Computed properties of SnSi5 (C222)

SnSi5 was derived from GeSi5 (C222; itself made from Si by substitution) by replacing Ge by Sn.

Method
VASP relaxed the cell in r2SCAN, with PBE PAW potentials (Si, Sn_d), a 520 eV cutoff, Gaussian smearing of 0.02 eV. That geometry also served for the hybrid HSE06 (VASP). A copy was also relaxed with PBEsol (VASP).

Computing times, on virtual CPUs of a shared Intel Xeon server
Method | k-points | One run
r2SCAN (VASP) | 5×5×5 | not given
r2SCAN (GPAW) | 5×5×5 | 19 min on 8 CPUs
PBEsol (VASP) | 5×5×5 | not given
GLLB-SC (GPAW) | 5×5×5 | 4.1 min on 2 CPUs
mBEEF (VASP) | 5×5×5 | not given
PBEsol0 (VASP) | 3×3×3 | not given
HSE06 (VASP) | 3×3×3 | not given
One run is the wall time to compute the 12-atom cell from scratch, at fixed geometry with those k-points, plus any analysis of its bands, orbitals and charges, which differs between methods.

Properties
Property | r2SCAN | HSE06 | PBEsol
Band gap (eV) | 0.53 | 0.89 | 0.22
Formation energy (eV/atom) | 0.093 | n/a | 0.082
Volume per atom (Å³) | 22.22 | n/a | 22.10
Harmonic-mean electron mass (m_e) | 0.296 | n/a | n/a
Harmonic-mean hole mass (m_e) | 0.19 | n/a | n/a

In r2SCAN the gap is indirect; the valence edge is mainly Si p and Sn p; the conduction edge is mainly Sn s and Si p. The hybrid PBEsol0 in the program VASP disagrees on the band gap, giving 1.42 eV.

Stability
At 0 K, the machine-learned potential MACE-MPA-0 finds no imaginary vibration in a supercell of 24 atoms. In r2SCAN it is unstable against its elements.

Structure
The crystal is orthorhombic (C222). Its primitive cell in extended XYZ format, in Å:
12
Lattice="-7.1023 -5.3282 0 8.8788 -0.0003 0 0 0 5.6355" pbc="T T T"
Si 0.888 -2.664 0
Si -0.832 -1.68 1.368
Si 1.674 -0.844 4.268
Si 6.277 -0.868 0
Si 4.439 0 1.219
Si 0 0 2.818
Si 0.102 -4.484 4.268
Si -4.501 -4.461 0
Si 2.609 -3.649 1.368
Si -3.551 -2.664 4.416
Sn 3.551 -1.776 2.818
Sn -1.775 -3.552 2.818